Crystal record: HfTiNb2Ge8 (C222)

This crystal was modelled from TiNbGe4 (F222; itself made from TiSi2 by substitution) by replacing 50% of the Ti by Hf in an ordered pattern.

PBE: plane-wave DFT (VASP), gave the structure
PET-OMat-S: machine-learned potential, relaxed for itself
WC: plane-wave DFT with the Wu-Cohen GGA (GPAW), relaxed for itself

Computing times, on virtual CPUs of a shared server
Method | k-points | One run
PBE (VASP) | 6×5×5 | not given
WC (GPAW) | 6×5×5 | 2.8 min on 4 CPUs
r2SCAN (GPAW) | 6×5×5 | 4.5 min on 6 CPUs
PET-OMat-S | n/a | under 1 s on 1 CPU
One run is the wall time to compute the 12-atom cell from scratch, at fixed geometry with those k-points, plus any analysis of its bands, orbitals and charges, which differs between methods.

The density of states is a broadened average over interpolated bands, and can be 20% or more from the value at the Fermi level itself.

The crystal is orthorhombic (C222). Its primitive cell in POSCAR format:
HfTiNb2Ge8
1.0
-5.1079 0 0
0 -4.3883 -4.4817
0 -4.3883 4.4817
Hf Ti Ge Nb
1 1 8 2
Direct
0.25 0.5 0
0.75 0 0.5
0.5054 0.668 0.6598
0.9946 0.1598 0.168
0.5054 0.332 0.3402
0.9946 0.8402 0.832
0.75 0.6627 0.1627
0.25 0.1584 0.6584
0.75 0.3373 0.8373
0.25 0.8416 0.3416
0.4979 0 0
0.0021 0.5 0.5

Formation energy (eV/atom): PBE gives −0.378, PET-OMat-S gives −0.393, WC gives −0.468
Volume per atom (Å³): PBE gives 16.74, PET-OMat-S gives 16.77, WC gives 16.21
Bulk modulus (GPa): PET-OMat-S gives 126
Density of states within 0.4 eV of E_F (states/eV per atom): PBE gives 0.35, WC gives 0.33

It has no band gap in PBE.

At 0 K, PET-OMat-S finds no imaginary vibration in a supercell of 24 atoms.